Relaxed structures: K2PdC2

In K2PdC2, every K atom was replaced by Na, Rb or Cs. Each began in the structure of K2PdC2, and the atoms and the lattice relaxed within its symmetry.

K2PdC2 (P-3m1), relaxed in HSE06 (VASP):
{"group": "P-3m1", "cell": {"a": 5.157, "c": 5.274}, "sites": [["C", "2c", 0, 0, 0.3808], ["K", "2d", "1/3", "2/3", 0.2817], ["Pd", "1a", 0, 0, 0]]}

Rb2PdC2 (P-3m1), relaxed in HSE06 (VASP):
{"group": "P-3m1", "cell": {"a": 5.421, "c": 5.282}, "sites": [["C", "2c", 0, 0, 0.3809], ["Pd", "1a", 0, 0, 0], ["Rb", "2d", "1/3", "2/3", 0.2807]]}

Cs2PdC2 (P-3m1), relaxed in HSE06 (VASP):
{"group": "P-3m1", "cell": {"a": 5.706, "c": 5.295}, "sites": [["C", "2c", 0, 0, 0.3811], ["Cs", "2d", "1/3", "2/3", 0.2749], ["Pd", "1a", 0, 0, 0]]}

Rb2PdC2 (P-3m1), held on the lattice of K2PdC2, relaxed in HSE06 (VASP):
{"group": "P-3m1", "cell": {"a": 5.157, "c": 5.274}, "sites": [["C", "2c", 0, 0, 0.3811], ["Pd", "1a", 0, 0, 0], ["Rb", "2d", "1/3", "2/3", 0.2811]]}
